Relaxed structures: Fe4RhPd4

Films of Fe4RhPd4 were cut with (100) or (110) faces. Each has the bulk's composition, and bare surfaces. Indices refer to the conventional cell of the ordered crystal (I4/mmm). The in-plane lattice was held at the bulk's, and all atoms relaxed.

The (100) surface of Fe4RhPd4 (I4/mmm), 7.9 Å film, spin-polarized, relaxed in r2SCAN:
18
Lattice="7.8643 0 0 0 4.0283 0 0 0 19.6333" pbc="T T F"
Pd 2.486 0 6.469
Pd 5.379 0 6.469
Fe 0 0 6.999
Rh 3.932 2.014 7.691
Fe 1.321 2.014 7.89
Fe 6.544 2.014 7.89
Pd 2.57 0 9.11
Pd 5.294 0 9.11
Fe 0 0 9.425
Fe 3.932 2.014 10.209
Pd 1.362 2.014 10.523
Pd 6.502 2.014 10.523
Fe 2.612 0 11.744
Fe 5.253 0 11.744
Rh 0 0 11.942
Fe 3.932 2.014 12.634
Pd 1.447 2.014 13.165
Pd 6.418 2.014 13.165

The (100) surface of Fe4RhPd4 (I4/mmm), 7.9 Å film, spin-polarized, relaxed in PBEsol:
18
Lattice="7.9211 0 0 0 3.8087 0 0 0 19.6333" pbc="T T F"
Pd 2.515 0 6.499
Pd 5.406 0 6.499
Fe 0 0 6.911
Rh 3.961 1.904 7.761
Fe 1.309 1.904 7.854
Fe 6.612 1.904 7.854
Pd 2.627 0 9.149
Pd 5.294 0 9.149
Fe 0 0 9.254
Fe 3.961 1.904 10.379
Pd 1.333 1.904 10.484
Pd 6.588 1.904 10.484
Fe 2.651 0 11.779
Fe 5.27 0 11.779
Rh 0 0 11.873
Fe 3.961 1.904 12.723
Pd 1.445 1.904 13.134
Pd 6.476 1.904 13.134

The (110) surface of Fe4RhPd4 (I4/mmm), 11.2 Å film, spin-polarized, relaxed in r2SCAN:
18
Lattice="5.9133 -0.1169 0 -1.2967 3.8139 0 0 0 22.3839" pbc="T T F"
Pd 0 0 6.451
Fe 3.498 1.189 6.638
Fe 1.118 2.508 6.638
Pd 1.781 0.606 8.408
Rh -0.648 1.907 8.378
Pd 2.835 3.091 8.408
Pd 0 0 10.309
Fe 3.513 1.194 10.259
Fe 1.104 2.503 10.259
Fe 1.752 0.596 12.125
Pd -0.648 1.907 12.075
Fe 2.865 3.101 12.125
Rh 0 0 14.006
Pd 3.484 1.184 13.976
Pd 1.133 2.513 13.976
Fe 1.767 0.601 15.746
Fe 2.85 3.096 15.746
Pd -0.648 1.907 15.933

The (110) surface of Fe4RhPd4 (I4/mmm), 11.2 Å film, spin-polarized, relaxed in PBEsol:
18
Lattice="5.9159 0 0 -1.226 3.606 0 0 0 22.3839" pbc="T T F"
Pd 0 0 6.417
Fe 3.524 1.198 6.601
Fe 1.166 2.408 6.601
Rh -0.613 1.803 8.339
Pd 1.78 0.605 8.386
Pd 2.91 3.001 8.386
Pd 0 0 10.28
Fe 3.501 1.19 10.285
Fe 1.189 2.416 10.285
Fe 1.802 0.613 12.099
Pd -0.613 1.803 12.104
Fe 2.888 2.993 12.099
Rh 0 0 14.045
Pd 3.523 1.198 13.998
Pd 1.167 2.408 13.998
Fe 1.779 0.605 15.783
Fe 2.911 3.001 15.783
Pd -0.613 1.803 15.967
